Relaxed structures: V5Al4

Films of V5Al4 with (110) faces were cut to different thicknesses. Each has the bulk's composition, and bare surfaces. The in-plane lattice was held at the bulk's, and all atoms relaxed.

The (110) surface of V5Al4 (I4/mmm), 6.1 Å film, relaxed in r2SCAN:
9
Lattice="3.3719 0 0 -1.6859 6.134 0 0 0 17.1993" pbc="T T F"
Al 1.686 2.017 6.596
Al 0 4.117 6.596
V 0 0 6.752
V 1.686 0 8.6
V 0 2.087 8.6
V 1.686 4.047 8.6
V 0 0 10.447
Al 1.686 2.017 10.603
Al 0 4.117 10.603

The (110) surface of V5Al4 (I4/mmm), 6.1 Å film, relaxed in PBEsol:
9
Lattice="3.3415 0 0 -1.6708 6.1224 0 0 0 17.1993" pbc="T T F"
Al 1.671 2.003 6.593
Al 0 4.119 6.593
V 0 0 6.775
V 1.671 0 8.6
V 0 2.087 8.6
V 1.671 4.035 8.6
V 0 0 10.424
Al 1.671 2.003 10.606
Al 0 4.119 10.606

The (110) surface of V5Al4 (I4/mmm), 12.2 Å film, relaxed in r2SCAN:
18
Lattice="3.3719 0 0 -1.6859 6.134 0 0 0 23.3221" pbc="T T F"
Al 1.686 2.015 6.603
Al 0 4.119 6.603
V 0 0 6.718
V 1.686 0 8.59
V 0 2.102 8.591
V 1.686 4.032 8.591
Al 1.686 1.973 10.573
Al 0 4.161 10.573
V 0 0 10.701
V 1.686 0 12.621
Al 0 1.973 12.749
Al 1.686 4.161 12.749
V 0 0 14.733
V 1.686 2.102 14.731
V 0 4.032 14.731
V 1.686 0 16.604
Al 0 2.015 16.719
Al 1.686 4.119 16.719

The (110) surface of V5Al4 (I4/mmm), 12.2 Å film, relaxed in PBEsol:
18
Lattice="3.3415 0 0 -1.6708 6.1224 0 0 0 23.3221" pbc="T T F"
Al 1.671 2.003 6.598
Al 0 4.119 6.598
V 0 0 6.774
V 1.671 0 8.609
V 0 2.094 8.588
V 1.671 4.029 8.588
Al 1.671 1.966 10.566
Al 0 4.157 10.566
V 0 0 10.706
V 1.671 0 12.617
Al 0 1.966 12.756
Al 1.671 4.157 12.756
V 0 0 14.713
V 1.671 2.094 14.734
V 0 4.029 14.734
V 1.671 0 16.548
Al 0 2.003 16.724
Al 1.671 4.119 16.724

The (110) surface of V5Al4 (I4/mmm), 18.4 Å film, relaxed in r2SCAN:
27
Lattice="3.3719 0 0 -1.6859 6.134 0 0 0 29.4449" pbc="T T F"
Al 1.686 2.014 6.595
Al 0 4.12 6.595
V 0 0 6.702
V 1.686 0 8.582
V 0 2.103 8.584
V 1.686 4.031 8.584
Al 1.686 1.973 10.568
Al 0 4.161 10.568
V 0 0 10.688
V 1.686 0 12.612
Al 0 1.974 12.75
Al 1.686 4.16 12.75
V 0 0 14.722
V 1.686 2.106 14.722
V 0 4.028 14.722
Al 0 1.974 16.695
Al 1.686 4.16 16.695
V 1.686 0 16.833
V 0 0 18.757
Al 1.686 1.973 18.877
Al 0 4.161 18.877
V 1.686 0 20.863
V 0 2.103 20.861
V 1.686 4.031 20.861
V 0 0 22.743
Al 1.686 2.014 22.85
Al 0 4.12 22.85

The (110) surface of V5Al4 (I4/mmm), 18.4 Å film, relaxed in PBEsol:
27
Lattice="3.3415 0 0 -1.6708 6.1224 0 0 0 29.4449" pbc="T T F"
Al 1.671 2.002 6.598
Al 0 4.12 6.598
V 0 0 6.764
V 1.671 0 8.608
V 0 2.096 8.588
V 1.671 4.026 8.588
Al 1.671 1.966 10.568
Al 0 4.157 10.568
V 0 0 10.704
V 1.671 0 12.622
Al 0 1.964 12.761
Al 1.671 4.158 12.761
V 0 0 14.722
V 1.671 2.102 14.722
V 0 4.021 14.722
Al 0 1.964 16.684
Al 1.671 4.158 16.684
V 1.671 0 16.823
V 0 0 18.741
Al 1.671 1.966 18.877
Al 0 4.157 18.877
V 1.671 0 20.837
V 0 2.096 20.856
V 1.671 4.026 20.856
V 0 0 22.681
Al 1.671 2.002 22.847
Al 0 4.12 22.847
